Relaxed structures: ScIn2GaN4

In ScIn2GaN4, every Sc atom was replaced by Y or Lu. Each began in the structure of ScIn2GaN4, and the atoms and the lattice relaxed within its symmetry.

ScIn2GaN4 (P3m1), relaxed in r2SCAN (our DFT code):
{"group": "P3m1", "cell": {"a": 3.445, "c": 11.09}, "sites": [["Ga", "1a", 0, 0, 0.2468], ["In", "1b", "1/3", "2/3", 0.0054], ["In", "1b", "1/3", "2/3", 0.4936], ["N", "1a", 0, 0, 0.0727], ["N", "1a", 0, 0, 0.5637], ["N", "1b", "1/3", "2/3", 0.2963], ["N", "1b", "1/3", "2/3", 0.8098], ["Sc", "1a", 0, 0, 0.7525]]}

ScIn2GaN4 (P3m1), relaxed in MS0 (VASP):
{"group": "P3m1", "cell": {"a": 3.455, "c": 11.139}, "sites": [["Ga", "1a", 0, 0, 0.2457], ["In", "1b", "1/3", "2/3", 0.0058], ["In", "1b", "1/3", "2/3", 0.4926], ["N", "1a", 0, 0, 0.0734], ["N", "1a", 0, 0, 0.5636], ["N", "1b", "1/3", "2/3", 0.2959], ["N", "1b", "1/3", "2/3", 0.8109], ["Sc", "1a", 0, 0, 0.7529]]}

ScIn2GaN4 (P3m1), relaxed in LAK (VASP):
{"group": "P3m1", "cell": {"a": 3.487, "c": 11.226}, "sites": [["Ga", "1a", 0, 0, 0.2462], ["In", "1b", "1/3", "2/3", 0.0053], ["In", "1b", "1/3", "2/3", 0.4943], ["N", "1a", 0, 0, 0.0722], ["N", "1a", 0, 0, 0.5637], ["N", "1b", "1/3", "2/3", 0.2969], ["N", "1b", "1/3", "2/3", 0.8098], ["Sc", "1a", 0, 0, 0.7523]]}

YIn2GaN4 (P3m1), relaxed in r2SCAN (our DFT code):
{"group": "P3m1", "cell": {"a": 3.517, "c": 11.338}, "sites": [["Ga", "1a", 0, 0, 0.2457], ["In", "1b", "1/3", "2/3", 0.0145], ["In", "1b", "1/3", "2/3", 0.4848], ["N", "1a", 0, 0, 0.0754], ["N", "1a", 0, 0, 0.551], ["N", "1b", "1/3", "2/3", 0.292], ["N", "1b", "1/3", "2/3", 0.8243], ["Y", "1a", 0, 0, 0.753]]}

YIn2GaN4 (P3m1), relaxed in PBEsol (our DFT code):
{"group": "P3m1", "cell": {"a": 3.505, "c": 11.306}, "sites": [["Ga", "1a", 0, 0, 0.2462], ["In", "1b", "1/3", "2/3", 0.0137], ["In", "1b", "1/3", "2/3", 0.4854], ["N", "1a", 0, 0, 0.0751], ["N", "1a", 0, 0, 0.5517], ["N", "1b", "1/3", "2/3", 0.2925], ["N", "1b", "1/3", "2/3", 0.8235], ["Y", "1a", 0, 0, 0.7526]]}

YIn2GaN4 (P3m1), relaxed in MS0 (VASP):
{"group": "P3m1", "cell": {"a": 3.524, "c": 11.341}, "sites": [["Ga", "1a", 0, 0, 0.2448], ["In", "1b", "1/3", "2/3", 0.0135], ["In", "1b", "1/3", "2/3", 0.4855], ["N", "1a", 0, 0, 0.0754], ["N", "1a", 0, 0, 0.5528], ["N", "1b", "1/3", "2/3", 0.2922], ["N", "1b", "1/3", "2/3", 0.8232], ["Y", "1a", 0, 0, 0.7535]]}

YIn2GaN4 (P3m1), relaxed in LAK (VASP):
{"group": "P3m1", "cell": {"a": 3.558, "c": 11.464}, "sites": [["Ga", "1a", 0, 0, 0.2452], ["In", "1b", "1/3", "2/3", 0.0141], ["In", "1b", "1/3", "2/3", 0.4858], ["N", "1a", 0, 0, 0.0747], ["N", "1a", 0, 0, 0.5517], ["N", "1b", "1/3", "2/3", 0.2926], ["N", "1b", "1/3", "2/3", 0.8234], ["Y", "1a", 0, 0, 0.7533]]}

LuIn2GaN4 (P3m1), relaxed in PBEsol (our DFT code):
{"group": "P3m1", "cell": {"a": 3.477, "c": 11.218}, "sites": [["Ga", "1a", 0, 0, 0.2467], ["In", "1b", "1/3", "2/3", 0.0103], ["In", "1b", "1/3", "2/3", 0.4887], ["Lu", "1a", 0, 0, 0.7521], ["N", "1a", 0, 0, 0.0743], ["N", "1a", 0, 0, 0.5564], ["N", "1b", "1/3", "2/3", 0.2943], ["N", "1b", "1/3", "2/3", 0.8181]]}

LuIn2GaN4 (P3m1), relaxed in MS0 (VASP):
{"group": "P3m1", "cell": {"a": 3.493, "c": 11.234}, "sites": [["Ga", "1a", 0, 0, 0.2462], ["In", "1b", "1/3", "2/3", 0.011], ["In", "1b", "1/3", "2/3", 0.4886], ["Lu", "1a", 0, 0, 0.7519], ["N", "1a", 0, 0, 0.0752], ["N", "1a", 0, 0, 0.5561], ["N", "1b", "1/3", "2/3", 0.2941], ["N", "1b", "1/3", "2/3", 0.8176]]}

LuIn2GaN4 (P3m1), relaxed in LAK (VASP):
{"group": "P3m1", "cell": {"a": 3.531, "c": 11.401}, "sites": [["Ga", "1a", 0, 0, 0.2455], ["In", "1b", "1/3", "2/3", 0.0109], ["In", "1b", "1/3", "2/3", 0.4887], ["Lu", "1a", 0, 0, 0.752], ["N", "1a", 0, 0, 0.0742], ["N", "1a", 0, 0, 0.556], ["N", "1b", "1/3", "2/3", 0.2945], ["N", "1b", "1/3", "2/3", 0.819]]}

YIn2GaN4 (P3m1), held on the lattice of ScIn2GaN4, relaxed in r2SCAN (our DFT code):
{"group": "P3m1", "cell": {"a": 3.445, "c": 11.09}, "sites": [["Ga", "1a", 0, 0, 0.2472], ["In", "1b", "1/3", "2/3", 0.0149], ["In", "1b", "1/3", "2/3", 0.4846], ["N", "1a", 0, 0, 0.0759], ["N", "1a", 0, 0, 0.5501], ["N", "1b", "1/3", "2/3", 0.2914], ["N", "1b", "1/3", "2/3", 0.8247], ["Y", "1a", 0, 0, 0.752]]}

YIn2GaN4 (P3m1), held on the lattice of ScIn2GaN4, relaxed in PBEsol (our DFT code):
{"group": "P3m1", "cell": {"a": 3.434, "c": 11.06}, "sites": [["Ga", "1a", 0, 0, 0.2477], ["In", "1b", "1/3", "2/3", 0.0142], ["In", "1b", "1/3", "2/3", 0.4851], ["N", "1a", 0, 0, 0.0757], ["N", "1a", 0, 0, 0.5507], ["N", "1b", "1/3", "2/3", 0.2918], ["N", "1b", "1/3", "2/3", 0.8239], ["Y", "1a", 0, 0, 0.7516]]}

YIn2GaN4 (P3m1), held on the lattice of ScIn2GaN4, relaxed in MS0 (VASP):
{"group": "P3m1", "cell": {"a": 3.455, "c": 11.139}, "sites": [["Ga", "1a", 0, 0, 0.2456], ["In", "1b", "1/3", "2/3", 0.0139], ["In", "1b", "1/3", "2/3", 0.4848], ["N", "1a", 0, 0, 0.076], ["N", "1a", 0, 0, 0.5523], ["N", "1b", "1/3", "2/3", 0.2916], ["N", "1b", "1/3", "2/3", 0.8239], ["Y", "1a", 0, 0, 0.7527]]}

YIn2GaN4 (P3m1), held on the lattice of ScIn2GaN4, relaxed in LAK (VASP):
{"group": "P3m1", "cell": {"a": 3.487, "c": 11.226}, "sites": [["Ga", "1a", 0, 0, 0.2462], ["In", "1b", "1/3", "2/3", 0.0147], ["In", "1b", "1/3", "2/3", 0.4851], ["N", "1a", 0, 0, 0.0752], ["N", "1a", 0, 0, 0.5511], ["N", "1b", "1/3", "2/3", 0.2918], ["N", "1b", "1/3", "2/3", 0.8242], ["Y", "1a", 0, 0, 0.7526]]}
